Computed properties of ZnCuTeF (P4/nmm)

This crystal was derived from CaCuTeF (P4/nmm) by replacing Ca by Zn.

How was it computed?
Structure relaxed by r2SCAN in our DFT code. Relaxed separately: the hybrid HSE06 (our DFT code), PBEsol (our DFT code) and the hybrid HISS+SOC (our DFT code).

Computing times, on virtual CPUs of a shared AMD EPYC server
Method | k-points | One run
r2SCAN (our DFT code) | 9×9×4 | 54 s on 1 CPU
r2SCAN (VASP) | 9×9×4 | not given
PBEsol (our DFT code) | 9×9×4 | 33 s on 1 CPU
SCAN+rVV10 (VASP) | 9×9×4 | not given
HSE06 (our DFT code) | 9×9×4 | 48 s on 6 CPUs
HISS+SOC (our DFT code) | 9×9×4 | 3.6 min on 16 CPUs
One run is the wall time to compute the 8-atom cell from scratch, at fixed geometry with those k-points, plus any analysis of its bands, orbitals and charges, which differs between methods.

A machine-learned potential finds that this structure, once disturbed, distorts and gains at least 130 meV per atom. HSE06 tends to make a metal's bands too wide and its moments too large, so a GGA is often nearer to measurement. HISS+SOC tends to make a metal's bands too wide and its moments too large, so a GGA is often nearer to measurement. HISS is a doubly range-separated hybrid on PBE, with exact exchange only at middle range. The density of states is a broadened average over interpolated bands, and can be 20% or more from the value at the Fermi level itself.

What does the calculation predict?
Property | Method and value
Formation energy (eV/atom) | r2SCAN gives −0.810, HSE06 gives −0.824, PBEsol gives −0.703
Volume per atom (Å³) | r2SCAN gives 16.36, HSE06 gives 16.50, PBEsol gives 15.96, HISS+SOC gives 16.38
Density of states at E_F (states/eV per atom) | r2SCAN gives 0.28, HSE06 gives 0.20, PBEsol gives 0.30, HISS+SOC gives 0.19
Highest phonon at Γ (cm⁻¹) | HSE06 gives 283

It has no band gap in r2SCAN. It has none in HSE06 or HISS+SOC either.

What is known of its stability?
At 0 K, PBEsol finds almost no stiffness against one strain.

Where are the atoms?
{"space_group": "P4/nmm (No. 129, origin choice 1)", "abc_angstrom": [3.776, 3.776, 9.178], "angles": [90, 90, 90], "sites": [["F", "2b", 0, 0, 0.5], ["Zn", "2c", 0.5, 0, 0.3713], ["Cu", "2a", 0, 0, 0], ["Te", "2c", 0, 0.5, 0.2008]]}